Relaxed structures: Nb2CSn

In Nb2CSn, every Nb atom was replaced by Ti or Hf. Each began in the structure of Nb2CSn, and the atoms and the lattice relaxed within its symmetry.

Nb2CSn (P63/mmc), relaxed in PW91 (SIESTA):
{"group": "P6_3/mmc", "cell": {"a": 3.275, "c": 13.939}, "sites": [["C", "2a", 0, 0, 0], ["Nb", "4f", "1/3", "2/3", 0.0818], ["Sn", "2d", "1/3", "2/3", 0.75]]}

Hf2CSn (P63/mmc), relaxed in PW91 (SIESTA):
{"group": "P6_3/mmc", "cell": {"a": 3.347, "c": 14.531}, "sites": [["C", "2a", 0, 0, 0], ["Hf", "4f", "1/3", "2/3", 0.0843], ["Sn", "2d", "1/3", "2/3", 0.75]]}

Hf2CSn (P63/mmc), held on the lattice of Nb2CSn, relaxed in PBEsol (our DFT code):
{"group": "P6_3/mmc", "cell": {"a": 3.232, "c": 13.752}, "sites": [["C", "2a", 0, 0, 0], ["Hf", "4f", "1/3", "2/3", 0.0873], ["Sn", "2d", "1/3", "2/3", 0.75]]}

Hf2CSn (P63/mmc), held on the lattice of Nb2CSn, relaxed in r2SCAN (our DFT code):
{"group": "P6_3/mmc", "cell": {"a": 3.266, "c": 13.776}, "sites": [["C", "2a", 0, 0, 0], ["Hf", "4f", "1/3", "2/3", 0.0871], ["Sn", "2d", "1/3", "2/3", 0.75]]}
